Crystal record: SrNi2Ta2O7 (I4/mmm)

The starting structure is that of Li2SrTa2O7 (Cmcm), with Li replaced by Ni.

VASP relaxed the atoms and the lattice in PBE+U, with PBE PAW potentials (O, Ni_pv, Sr_sv, Ta_pv), a 520 eV cutoff, Gaussian smearing of 0.05 eV, U = 6.2 eV on Ni d and 4×4×4 k-points along the computed cell's own vectors. r2SCAN was run once at that geometry, with no U, from the same starting spins. The spins are collinear and spin–orbit coupling is left out, so no moment has an orbital part. An atom's moment is the part within a sphere round it, so the atoms' moments needn't add up to the cell's. In a test, such moments on V to Ni lay typically 0.2 to 0.4 μB from measured ordered moments. In a test, a search of spin orders like the one below ended with antiparallel spins for three in four known antiferromagnets, and with parallel ones for seven in eight ferromagnets.

Computing times, on virtual CPUs of a shared server
Method | k-points | Work | Runs | Total CPU time
PBE+U (VASP) | 4×4×4 | 1 cell of 24 atoms, relaxed | 6 | 9.2 h
r2SCAN (VASP) | 4×4×4 | 1 cell of 24 atoms, fixed geometry | 1 | 1.8 h
A total includes any relaxation, mostly from another method's geometry, and further runs for band edges, spin states, other properties or references, whose cells and meshes can differ.

In a metal, r2SCAN tends to overstate moments. The PBE+U formation energy is against the pure elements, each relaxed by the same method but with no U on Ni. It includes the fitted corrections of Wang et al. (2021) that the Materials Project uses: −0.687 eV for each O and −2.541 eV for each Ni. In a test on known compounds, such values lay typically 0.05 eV per atom from measured enthalpies, and over 0.18 in one case of ten. It doesn't show whether the crystal is stable against other compounds.

Property | Method and value
Net spin moment of the 24-atom cell | PBE+U gives 4.03 μB, r2SCAN gives 4.25 μB
Formation energy | PBE+U gives −2.543 eV/atom
Volume | PBE+U gives 12.69 Å³ per atom

In PBE+U the state given has parallel spins, and no gap or one of under 0.1 eV. Its spins started with sizes of 3 μB on Ni. The crystal was first relaxed from a start with parallel spins, and two other patterns of signs were then tried at that geometry. The first state is the one given. The nearest other had antiparallel spins that cancel, and lay 2 meV per atom of Ni above it. So small a difference leaves the true order open. The relaxation kept the symmetry of the atoms and their starting spins. Any distortions of under 0.02 Å were then averaged out. The crystal started in the space group Cmcm and ended in I4/mmm.

The crystal is tetragonal (I4/mmm). Its 24-atom cell in fractional coordinates:
a, b, c = 10.026, 10.026, 5.626 Å; α, β, γ = 90°, 90°, 32.59°
O 0.0974 0.0974 0
O 0.0404 0.5404 0.25
O 0.4026 0.4026 0
O 0.0974 0.0974 0.5
O 0.4596 0.9596 0.25
O 0.9026 0.9026 0
O 0.4026 0.4026 0.5
O 0.5974 0.5974 0.5
O 0.9026 0.9026 0.5
O 0.5404 0.0404 0.75
O 0.75 0.25 0.75
O 0.9596 0.4596 0.75
O 0.5974 0.5974 0
O 0.25 0.75 0.25
Ni 0.25 0.25 0.5
Ni 0.75 0.75 0.5
Ni 0.75 0.75 0
Ni 0.25 0.25 0
Sr 0.75 0.25 0.25
Sr 0.25 0.75 0.75
Ta 0.8586 0.3586 0.75
Ta 0.6414 0.1414 0.75
Ta 0.3586 0.8586 0.25
Ta 0.1414 0.6414 0.25

Spin moments in μB, in the same order of atoms:
PBE+U: 0.00 0.01 0.00 0.00 0.01 0.00 0.00 0.00 0.00 0.01 0.00 0.01 0.00 0.00 0.97 0.97 0.97 0.97 0.00 0.00 0.01 0.01 0.01 0.01
r2SCAN: 0.00 0.05 0.00 0.00 0.05 0.00 0.00 0.00 0.00 0.05 0.00 0.05 0.00 0.00 1.02 1.02 1.02 1.02 0.00 0.00 0.00 0.00 0.00 0.00